Relaxed structures: Hg4ZnTe5

In Hg4ZnTe5, every Te atom was replaced by S or Se. Each began in the structure of Hg4ZnTe5, and the atoms and the lattice relaxed within its symmetry.

Hg4ZnTe5 (R3m), relaxed in PBEsol (VASP):
{"group": "R3m", "cell": {"a": 4.546, "c": 55.736}, "sites": [["Hg", "3a", 0, 0, 0.0021], ["Hg", "3a", 0, 0, 0.199], ["Hg", "3a", 0, 0, 0.6006], ["Hg", "3a", 0, 0, 0.7974], ["Te", "3a", 0, 0, 0.1487], ["Te", "3a", 0, 0, 0.3531], ["Te", "3a", 0, 0, 0.5502], ["Te", "3a", 0, 0, 0.7468], ["Te", "3a", 0, 0, 0.9517], ["Zn", "3a", 0, 0, 0.4004]]}

Hg4ZnTe5 (R3m), relaxed in BLYP (SIESTA):
{"group": "R3m", "cell": {"a": 4.75, "c": 58.153}, "sites": [["Hg", "3a", 0, 0, 0.2023], ["Hg", "3a", 0, 0, 0.3994], ["Hg", "3a", 0, 0, 0.8008], ["Hg", "3a", 0, 0, 0.998], ["Te", "3a", 0, 0, 0.0485], ["Te", "3a", 0, 0, 0.2528], ["Te", "3a", 0, 0, 0.4498], ["Te", "3a", 0, 0, 0.6472], ["Te", "3a", 0, 0, 0.8512], ["Zn", "3a", 0, 0, 0.5999]]}

Hg4ZnS5 (R3m), relaxed in PBEsol (VASP):
{"group": "R3m", "cell": {"a": 4.079, "c": 50.399}, "sites": [["Hg", "3a", 0, 0, 0.0026], ["Hg", "3a", 0, 0, 0.1985], ["Hg", "3a", 0, 0, 0.6006], ["Hg", "3a", 0, 0, 0.7962], ["S", "3a", 0, 0, 0.1484], ["S", "3a", 0, 0, 0.3544], ["S", "3a", 0, 0, 0.5505], ["S", "3a", 0, 0, 0.7459], ["S", "3a", 0, 0, 0.9526], ["Zn", "3a", 0, 0, 0.4002]]}

Hg4ZnS5 (R3m), relaxed in r2SCAN+rVV10 (VASP):
{"group": "R3m", "cell": {"a": 4.083, "c": 50.751}, "sites": [["Hg", "3a", 0, 0, 0.0025], ["Hg", "3a", 0, 0, 0.1983], ["Hg", "3a", 0, 0, 0.6004], ["Hg", "3a", 0, 0, 0.7959], ["S", "3a", 0, 0, 0.1485], ["S", "3a", 0, 0, 0.3547], ["S", "3a", 0, 0, 0.5507], ["S", "3a", 0, 0, 0.7459], ["S", "3a", 0, 0, 0.9528], ["Zn", "3a", 0, 0, 0.4003]]}

Hg4ZnS5 (R3m), relaxed in BLYP (SIESTA):
{"group": "R3m", "cell": {"a": 4.258, "c": 52.346}, "sites": [["Hg", "3a", 0, 0, 0.0029], ["Hg", "3a", 0, 0, 0.1987], ["Hg", "3a", 0, 0, 0.6008], ["Hg", "3a", 0, 0, 0.7965], ["S", "3a", 0, 0, 0.1483], ["S", "3a", 0, 0, 0.3541], ["S", "3a", 0, 0, 0.5504], ["S", "3a", 0, 0, 0.746], ["S", "3a", 0, 0, 0.9525], ["Zn", "3a", 0, 0, 0.4]]}

Hg4ZnSe5 (R3m), relaxed in BLYP (SIESTA):
{"group": "R3m", "cell": {"a": 4.456, "c": 54.641}, "sites": [["Hg", "3a", 0, 0, 0.0026], ["Hg", "3a", 0, 0, 0.1988], ["Hg", "3a", 0, 0, 0.6007], ["Hg", "3a", 0, 0, 0.7969], ["Se", "3a", 0, 0, 0.1484], ["Se", "3a", 0, 0, 0.3536], ["Se", "3a", 0, 0, 0.5503], ["Se", "3a", 0, 0, 0.7463], ["Se", "3a", 0, 0, 0.9521], ["Zn", "3a", 0, 0, 0.4001]]}
